Relaxed structures: TiNbMnRu

Films of TiNbMnRu with (110) faces were cut to different thicknesses. Each has the bulk's composition, and bare surfaces. The in-plane lattice was held at the bulk's, and all atoms relaxed.

The (110) surface of TiNbMnRu (P4mm), 6.4 Å film, spin-polarized, relaxed in r2SCAN (doubtful):
12
Lattice="6.1282 0 0 0 4.3299 0 0 0 17.2972" pbc="T T F"
Nb 3.026 2.165 6.349
Ti 6.054 2.165 6.41
Mn 1.46 0 6.516
Ru 4.556 0 6.608
Nb 3.022 0 8.649
Ti 6.084 0 8.649
Mn 1.502 2.165 8.649
Ru 4.58 2.165 8.649
Ru 4.556 0 10.69
Mn 1.46 0 10.781
Nb 3.026 2.165 10.949
Ti 6.054 2.165 10.887

The (110) surface of TiNbMnRu (P4mm), 6.4 Å film, spin-polarized, relaxed in PBEsol:
12
Lattice="6.0922 0 0 0 4.2947 0 0 0 17.2972" pbc="T T F"
Nb 2.927 2.147 6.448
Ti 6.059 2.147 6.496
Mn 1.47 0 6.629
Ru 4.552 0 6.618
Nb 2.96 0 8.649
Ti 6.09 0 8.649
Mn 1.493 2.147 8.649
Ru 4.557 2.147 8.649
Mn 1.47 0 10.668
Ru 4.552 0 10.679
Nb 2.927 2.147 10.849
Ti 6.059 2.147 10.801

The (110) surface of TiNbMnRu (P4mm), 6.4 Å film, spin-polarized, relaxed in r2SCAN+rVV10 (doubtful):
12
Lattice="6.1152 0 0 0 4.3187 0 0 0 17.2972" pbc="T T F"
Nb 3.019 2.159 6.351
Ti 6.043 2.159 6.411
Mn 1.456 0 6.522
Ru 4.547 0 6.61
Nb 3.012 0 8.649
Ti 6.074 0 8.649
Mn 1.499 2.159 8.649
Ru 4.57 2.159 8.649
Ru 4.547 0 10.687
Mn 1.456 0 10.776
Nb 3.019 2.159 10.947
Ti 6.043 2.159 10.886

The (110) surface of TiNbMnRu (P4mm), 10.7 Å film, relaxed in r2SCAN:
20
Lattice="6.1282 0 0 0 4.3299 0 0 0 21.5944" pbc="T T F"
Nb 2.919 2.165 6.415
Ti 6.118 2.165 6.512
Ru 4.586 0 6.591
Mn 1.495 0 6.694
Ti 0.006 0 8.635
Nb 2.95 0 8.597
Mn 1.481 2.165 8.637
Ru 4.571 2.165 8.637
Mn 1.483 0 10.797
Ru 4.58 0 10.797
Nb 2.941 2.165 10.797
Ti 6.124 2.165 10.797
Ti 0.006 0 12.959
Nb 2.95 0 12.998
Mn 1.481 2.165 12.957
Ru 4.571 2.165 12.957
Mn 1.495 0 14.9
Ru 4.586 0 15.003
Ti 6.118 2.165 15.083
Nb 2.919 2.165 15.18

The (110) surface of TiNbMnRu (P4mm), 10.7 Å film, relaxed in PBEsol:
20
Lattice="6.0922 0 0 0 4.2947 0 0 0 21.5944" pbc="T T F"
Nb 2.909 2.147 6.452
Ti 6.085 2.147 6.536
Ru 4.564 0 6.622
Mn 1.486 0 6.724
Nb 2.93 0 8.615
Ti 0.004 0 8.651
Mn 1.465 2.147 8.651
Ru 4.548 2.147 8.65
Mn 1.465 0 10.797
Ru 4.556 0 10.797
Nb 2.92 2.147 10.797
Ti 6.087 2.147 10.797
Ti 0.004 0 12.943
Mn 1.465 2.147 12.944
Ru 4.548 2.147 12.944
Nb 2.93 0 12.979
Mn 1.486 0 14.871
Ru 4.564 0 14.972
Nb 2.909 2.147 15.142
Ti 6.085 2.147 15.058

The (110) surface of TiNbMnRu (P4mm), 10.7 Å film, relaxed in r2SCAN+rVV10:
20
Lattice="6.1152 0 0 0 4.3187 0 0 0 21.5944" pbc="T T F"
Nb 2.916 2.159 6.42
Ti 6.105 2.159 6.516
Ru 4.577 0 6.599
Mn 1.491 0 6.699
Ti 0.006 0 8.641
Nb 2.944 0 8.603
Mn 1.477 2.159 8.643
Ru 4.561 2.159 8.642
Mn 1.478 0 10.797
Ru 4.57 0 10.797
Nb 2.934 2.159 10.797
Ti 6.112 2.159 10.797
Ti 0.006 0 12.953
Nb 2.944 0 12.992
Mn 1.477 2.159 12.951
Ru 4.561 2.159 12.952
Mn 1.491 0 14.895
Ru 4.577 0 14.996
Ti 6.105 2.159 15.078
Nb 2.916 2.159 15.175

The (110) surface of TiNbMnRu (P4mm), 15.0 Å film, relaxed in r2SCAN:
28
Lattice="6.1282 0 0 0 4.3299 0 0 0 25.8915" pbc="T T F"
Nb 2.928 2.165 6.401
Ti 6.124 2.165 6.496
Ru 4.592 0 6.576
Mn 1.5 0 6.682
Ti 0.009 0 8.619
Nb 2.955 0 8.575
Mn 1.482 2.165 8.623
Ru 4.574 2.165 8.618
Mn 1.476 0 10.805
Ru 4.575 0 10.788
Nb 2.939 2.165 10.77
Ti 6.121 2.165 10.788
Nb 2.931 0 12.946
Ti 6.115 0 12.946
Mn 1.472 2.165 12.946
Ru 4.568 2.165 12.946
Mn 1.476 0 15.087
Ru 4.575 0 15.103
Nb 2.939 2.165 15.121
Ti 6.121 2.165 15.103
Ti 0.009 0 17.273
Nb 2.955 0 17.316
Mn 1.482 2.165 17.268
Ru 4.574 2.165 17.273
Mn 1.5 0 19.209
Ru 4.592 0 19.316
Ti 6.124 2.165 19.395
Nb 2.928 2.165 19.491

The (110) surface of TiNbMnRu (P4mm), 15.0 Å film, relaxed in PBEsol:
28
Lattice="6.0922 0 0 0 4.2947 0 0 0 25.8915" pbc="T T F"
Ti -0.001 2.147 6.539
Nb 2.919 2.147 6.456
Ru 4.574 0 6.627
Mn 1.493 0 6.729
Nb 2.937 0 8.613
Ru 4.553 2.147 8.649
Ti 0.009 0 8.656
Mn 1.467 2.147 8.654
Mn 1.457 0 10.821
Ru 4.552 0 10.803
Nb 2.917 2.147 10.788
Ti 6.083 2.147 10.806
Nb 2.909 0 12.946
Ti 6.076 0 12.946
Mn 1.452 2.147 12.946
Ru 4.543 2.147 12.946
Mn 1.457 0 15.07
Ru 4.552 0 15.089
Nb 2.917 2.147 15.104
Ti 6.083 2.147 15.085
Ti 0.009 0 17.236
Mn 1.467 2.147 17.237
Ru 4.553 2.147 17.243
Nb 2.937 0 17.278
Mn 1.493 0 19.163
Ru 4.574 0 19.264
Ti -0.001 2.147 19.353
Nb 2.919 2.147 19.436

The (110) surface of TiNbMnRu (P4mm), 15.0 Å film, relaxed in r2SCAN+rVV10:
28
Lattice="6.1152 0 0 0 4.3187 0 0 0 25.8915" pbc="T T F"
Nb 2.923 2.159 6.413
Ti 6.112 2.159 6.508
Ru 4.583 0 6.589
Mn 1.496 0 6.694
Ti 0.009 0 8.631
Nb 2.948 0 8.588
Mn 1.477 2.159 8.635
Ru 4.565 2.159 8.63
Mn 1.471 0 10.809
Ru 4.566 0 10.794
Nb 2.932 2.159 10.776
Ti 6.109 2.159 10.794
Nb 2.925 0 12.946
Ti 6.103 0 12.946
Mn 1.467 2.159 12.946
Ru 4.559 2.159 12.946
Mn 1.471 0 15.082
Ru 4.566 0 15.098
Nb 2.932 2.159 15.115
Ti 6.109 2.159 15.098
Ti 0.009 0 17.261
Nb 2.948 0 17.304
Mn 1.477 2.159 17.257
Ru 4.565 2.159 17.262
Mn 1.496 0 19.198
Ru 4.583 0 19.303
Ti 6.112 2.159 19.384
Nb 2.923 2.159 19.479

The (110) surface of TiNbMnRu (P4mm), 19.3 Å film, relaxed in r2SCAN:
36
Lattice="6.1282 0 0 0 4.3299 0 0 0 30.1887" pbc="T T F"
Nb 2.934 2.165 6.385
Ti 0.001 2.165 6.482
Ru 4.596 0 6.558
Mn 1.503 0 6.666
Ti 0.012 0 8.601
Nb 2.959 0 8.558
Mn 1.486 2.165 8.61
Ru 4.578 2.165 8.603
Mn 1.479 0 10.79
Ru 4.578 0 10.772
Nb 2.942 2.165 10.753
Ti 6.125 2.165 10.772
Nb 2.934 0 12.926
Ti 6.115 0 12.93
Mn 1.468 2.165 12.931
Ru 4.568 2.165 12.93
Mn 1.463 0 15.094
Ru 4.566 0 15.094
Nb 2.933 2.165 15.094
Ti 6.114 2.165 15.094
Nb 2.934 0 17.263
Ti 6.115 0 17.259
Mn 1.468 2.165 17.258
Ru 4.568 2.165 17.258
Mn 1.479 0 19.399
Ru 4.578 0 19.416
Nb 2.942 2.165 19.436
Ti 6.125 2.165 19.417
Ti 0.012 0 21.588
Nb 2.959 0 21.63
Mn 1.486 2.165 21.579
Ru 4.578 2.165 21.585
Mn 1.503 0 23.522
Ru 4.596 0 23.631
Ti 0.001 2.165 23.707
Nb 2.934 2.165 23.804

The (110) surface of TiNbMnRu (P4mm), 19.3 Å film, relaxed in PBEsol:
36
Lattice="6.0922 0 0 0 4.2947 0 0 0 30.1887" pbc="T T F"
Ti 0.005 2.147 6.538
Nb 2.924 2.147 6.455
Ru 4.577 0 6.625
Mn 1.498 0 6.73
Nb 2.941 0 8.612
Ti 0.013 0 8.653
Mn 1.472 2.147 8.659
Ru 4.558 2.147 8.65
Mn 1.462 0 10.826
Ru 4.556 0 10.805
Nb 2.922 2.147 10.787
Ti 6.088 2.147 10.807
Nb 2.913 0 12.943
Ti 6.078 0 12.948
Mn 1.45 2.147 12.949
Ru 4.546 2.147 12.948
Mn 1.444 0 15.094
Ru 4.543 0 15.094
Nb 2.91 2.147 15.094
Ti 6.075 2.147 15.094
Nb 2.913 0 17.246
Ti 6.078 0 17.241
Mn 1.45 2.147 17.24
Ru 4.546 2.147 17.241
Mn 1.462 0 19.363
Ru 4.556 0 19.384
Nb 2.922 2.147 19.402
Ti 6.088 2.147 19.382
Ti 0.013 0 21.536
Mn 1.472 2.147 21.53
Ru 4.558 2.147 21.538
Nb 2.941 0 21.577
Mn 1.498 0 23.458
Ru 4.577 0 23.564
Ti 0.005 2.147 23.651
Nb 2.924 2.147 23.734

The (110) surface of TiNbMnRu (P4mm), 19.3 Å film, relaxed in r2SCAN+rVV10:
36
Lattice="6.1152 0 0 0 4.3187 0 0 0 30.1887" pbc="T T F"
Nb 2.929 2.159 6.4
Ti 0.001 2.159 6.497
Ru 4.587 0 6.578
Mn 1.5 0 6.683
Ti 0.012 0 8.619
Nb 2.952 0 8.576
Mn 1.481 2.159 8.627
Ru 4.569 2.159 8.62
Mn 1.474 0 10.8
Ru 4.569 0 10.783
Nb 2.936 2.159 10.764
Ti 6.112 2.159 10.783
Nb 2.928 0 12.932
Ti 6.103 0 12.936
Mn 1.463 2.159 12.937
Ru 4.56 2.159 12.936
Mn 1.458 0 15.094
Ru 4.558 0 15.094
Nb 2.927 2.159 15.094
Ti 6.102 2.159 15.094
Nb 2.928 0 17.257
Ti 6.103 0 17.253
Mn 1.463 2.159 17.252
Ru 4.56 2.159 17.253
Mn 1.474 0 19.389
Ru 4.569 0 19.406
Nb 2.936 2.159 19.425
Ti 6.112 2.159 19.406
Ti 0.012 0 21.57
Nb 2.952 0 21.612
Mn 1.481 2.159 21.562
Ru 4.569 2.159 21.569
Mn 1.5 0 23.505
Ru 4.587 0 23.611
Ti 0.001 2.159 23.692
Nb 2.929 2.159 23.788
